Crystal record: Zr3CN (R-3)

The starting structure is that of Zr3N2 (R-3c), with half of the N replaced by C in one ordered arrangement.

Method
PBEsol: plane-wave DFT (VASP), gave the structure
PET-OMat-S: machine-learned potential, relaxed for itself

Computing times, on virtual CPUs of a shared server
Method | k-points | One run
PBEsol (VASP) | 7×7×7 | 3.2 min on 2 CPUs
MS2 (VASP) | 7×7×7 | 4.5 min on 6 CPUs
PET-OMat-S | n/a | under 1 s on 1 CPU
One run is the wall time to compute the 10-atom cell from scratch, at fixed geometry with those k-points, plus any analysis of its bands, orbitals and charges, which differs between methods.

The density of states is a broadened average over interpolated bands, and can be 20% or more from the value at the Fermi level itself. The formation energy's elemental references include diamond-cubic C.

Structure
The crystal is trigonal (R-3). Its primitive cell in extended XYZ format, in Å:
10
Lattice="2.8278 -1.6326 -5.2688 -2.8278 -1.6326 -5.2688 0 3.2652 -5.2688" pbc="T T T"
C 0 0 -2.531
C 0 0 -13.275
N 0 0 -5.347
N 0 0 -10.459
Zr 0.995 1.616 -6.587
Zr 0.902 -1.67 -6.587
Zr -1.897 0.054 -6.587
Zr 1.897 -0.054 -9.22
Zr -0.902 1.67 -9.22
Zr -0.995 -1.616 -9.22

Properties
Formation energy (eV/atom): PBEsol gives −1.150, PET-OMat-S gives −1.093
Volume per atom (Å³): PBEsol gives 14.59, PET-OMat-S gives 14.98
Bulk modulus (GPa): PET-OMat-S gives 177
Density of states within 0.4 eV of E_F (states/eV per atom): PBEsol gives 0.60

It has no band gap in PBEsol, and the states at the Fermi level are mainly Zr d.

Stability
At 0 K, PET-OMat-S finds no imaginary vibration in a supercell of 80 atoms.